Crystal record: La3RuSc2O9 (P-3m1)

This crystal was derived from Bi3RuFe2O9 (P-3m1; itself made from BiFeO3 by substitution) by replacing Fe by Sc, then replacing Bi by La.

The geometry is from r2SCAN (our DFT code, 500 eV cutoff) under symmetry constraints. Values from PBEsol (our DFT code) and the machine-learned potential MACE-MPA-0 follow a separate relaxation.

Computing times, on virtual CPUs of a shared AMD EPYC server
Method | k-points | One run
r2SCAN (our DFT code) | 6×6×4 | 97 s on 1 CPU
r2SCAN (VASP) | 6×6×4 | not given
PBEsol (our DFT code) | 6×6×4 | 61 s on 1 CPU
mTASK (VASP) | 6×6×4 | not given
r2SCAN (our DFT code, second run) | 6×6×4 | 2 min on 2 CPUs
HSE06 (VASP) | 4×4×3 | not given
MACE-MPA-0 | n/a | under 1 s on 1 CPU
PBEsol+DMFT (w2dynamics) | 8×8×6 | not given
One run is the wall time to compute the 15-atom cell from scratch, at fixed geometry with those k-points, plus any analysis of its bands, orbitals and charges, which differs between methods. DMFT's k-points and times are for primitive cells, which can have fewer atoms, and one run covers its bands and all the iterations of its loop.

A machine-learned potential finds that this structure, once disturbed, distorts and gains at least 97 meV per atom. r2SCAN often misses the gap of magnetic compounds like this one. The density of states is a broadened average over interpolated bands, and can be 20% or more from the value at the Fermi level itself. The spins were started parallel, and another order may lie lower.

data_La3RuSc2O9
_symmetry_space_group_name_H-M 'P-3m1'
_symmetry_Int_Tables_number 164
_cell_length_a 5.691
_cell_length_b 5.691
_cell_length_c 6.91
_cell_angle_alpha 90
_cell_angle_beta 90
_cell_angle_gamma 120
loop_
_atom_site_label
_atom_site_fract_x
_atom_site_fract_y
_atom_site_fract_z
O1 0.3331 0.1666 0.1604
O2 0 0.5 0.5
Sc1 0.6667 0.3333 0.3325
Ru1 0 0 0
La1 0.3333 0.6667 0.1566
La2 0 0 0.5

Method | Formation energy (eV/atom) | Spin moment per atom (μB) | Volume per atom (Å³) | Density of states within 0.4 eV of E_F (states/eV per atom)
r2SCAN | −3.213 | 0.07 | 12.92 | 0.20
PBEsol | −3.000 | 0.07 | 12.64 | 0.25
MACE-MPA-0 | −3.054 | n/a | 13.19 | n/a

It has no band gap in r2SCAN, and the states at the Fermi level are mainly Ru d. The hybrid HSEsol in our DFT code has no result, as its electronic state failed the program's own checks. The hybrid HSE06 in our DFT code has no result, as its electronic state failed the program's own checks. Dynamical mean-field theory (PBEsol+DMFT in w2dynamics; U = 4.8 eV and J = 0.62 eV on Ru d; a static U of 8 eV on O p; no 4f states) describes the paramagnet at 600 K. Such results depend on U and J, and a gap is typically 0.6 eV off. The paramagnet is an insulator, whose states are 74% Ru d just below the gap and 76% just above. It has a gap of about 0.3 eV and unscreened d moments of up to 0.9 μB.

At 0 K, MACE-MPA-0 finds it unstable, with imaginary vibration at the zone centre (down to 214i cm⁻¹).